Sr3NiAl3Ge2 (P-62m)

The starting structure is a calculated one from the Alexandria database (agm002195913).

The geometry is from r2SCAN (our DFT code, 500 eV cutoff) under symmetry constraints. Values from PBEsol (our DFT code), the machine-learned potential MACE-MPA-0 and the hybrid HSE06 (our DFT code) follow a separate relaxation.

Computing times, on virtual CPUs of a shared AMD EPYC server
Method | k-points | One run
r2SCAN (our DFT code) | 5×5×7 | 58 s on 1 CPU
r2SCAN (VASP) | 5×5×7 | not given
PBEsol (our DFT code) | 5×5×7 | 34 s on 1 CPU
v2-sregTM (VASP) | 5×5×7 | not given
r2SCAN (our DFT code, second run) | 5×5×7 | 36 s on 1 CPU
HSE06 (our DFT code) | 5×5×7 | 68 s on 4 CPUs
HISS (our DFT code) | 5×5×7 | 70 s on 4 CPUs
MACE-MPA-0 | n/a | under 1 s on 1 CPU
PBEsol+DMFT (w2dynamics) | 8×6×6 | not given
One run is the wall time to compute the 9-atom cell from scratch, at fixed geometry with those k-points, plus any analysis of its bands, orbitals and charges, which differs between methods. DMFT's k-points and times are for primitive cells, which can have fewer atoms, and one run covers its bands and all the iterations of its loop.

The properties listed below are for a state with no moment on Ni. HSE06 tends to make a metal's bands too wide and its moments too large, so a GGA is often nearer to measurement. The density of states is a broadened average over interpolated bands, and can be 20% or more from the value at the Fermi level itself.

The crystal is hexagonal, P-62m (No. 189), with a = 7.206 Å, c = 4.520 Å. Its sites are Al 3g (0, 0.2217, 1/2); Ni 1a (0, 0, 0); Ge 2d (1/3, 2/3, 1/2); Sr 3f (0, 0.5841, 0).

At 0 K, PBEsol finds no imaginary vibration at the zone centre.

Formation energy (eV/atom): r2SCAN gives −0.427, PBEsol gives −0.416, MACE-MPA-0 gives −0.386, HSE06 gives −0.392
Bulk modulus (GPa): PBEsol gives 59, MACE-MPA-0 gives 46, HSE06 gives 56
Density of states within 0.4 eV of E_F (states/eV per atom): r2SCAN gives 0.44, PBEsol gives 0.47, HSE06 gives 0.37
Shear modulus (GPa): PBEsol gives 37, MACE-MPA-0 gives 27, HSE06 gives 38